Crystal record: Eu2Rh5B4 (Fmmm)

The starting structure is Materials Project mp-570529.

VASP relaxed the atoms and the lattice in PBE+U, with PBE PAW potentials (B, Rh_pv, Eu), a 520 eV cutoff, Gaussian smearing of 0.1 eV, U = 6 eV on Eu f and 6×6×6 k-points along the computed cell's own vectors. The spins are collinear and spin–orbit coupling is left out, so no moment has an orbital part. An atom's moment is the part within a sphere round it, so the atoms' moments needn't add up to the cell's. In a test, a search of spin orders like the one below ended with antiparallel spins for three in four known antiferromagnets, and with parallel ones for seven in eight ferromagnets.

Computing times, on virtual CPUs of a shared server
Method | k-points | Work | Runs | Total CPU time
PBE+U (VASP) | 6×6×6 | 1 cell of 11 atoms, relaxed | 6 | 33 h
A total includes any relaxation, mostly from another method's geometry, and further runs for band edges, spin states, other properties or references, whose cells and meshes can differ.

The PBE+U formation energy is against the pure elements, each relaxed by the same method, and has no fitted corrections. In a test on known compounds, such values lay typically 0.05 eV per atom from measured enthalpies, and over 0.18 in one case of ten. It doesn't show whether the crystal is stable against other compounds.

Property | Method and value
Net spin moment of the 11-atom cell | PBE+U gives 13.76 μB
Formation energy | PBE+U gives −0.583 eV/atom
Volume | PBE+U gives 14.32 Å³ per atom

In PBE+U the state given has parallel spins, and no gap or one of under 0.1 eV. Its spins started with sizes of 7 μB on Eu. The crystal was first relaxed from a start with parallel spins, and two other patterns of signs were then tried at that geometry. The first state is the one given. The nearest other had antiparallel spins that cancel, and lay 5 meV per atom of Eu above it. So small a difference leaves the true order open. The relaxation kept the symmetry of the atoms and their starting spins. Any distortions of under 0.02 Å were then averaged out.

The crystal is orthorhombic, Fmmm (No. 69), with a = 5.550 Å, b = 10.070 Å, c = 11.273 Å. These and the sites are of the conventional cell, and the computed one has 11 atoms.

Element | Site | Position | Spin moment in PBE+U (μB)
B | 16m | 0, 0.3363, 0.1287 | −0.02
Rh | 8e | 1/4, 1/4, 0 | −0.06
Rh | 8f | 1/4, 1/4, 1/4 | −0.03
Rh | 4b | 0, 0, 1/2 | −0.05
Eu | 8i | 0, 0, 0.1438 | 6.69

The measured lattice constant a is 5.492 Å (quoted by Jung, 1990; one of 2 reports), while PBE+U gives 5.550 Å. The measured lattice constant b is 9.914 Å (quoted by Jung, 1990; one of 2 reports), while PBE+U gives 10.070 Å. The measured lattice constant c is 11.237 Å (quoted by Jung, 1990; one of 2 reports), while PBE+U gives 11.273 Å.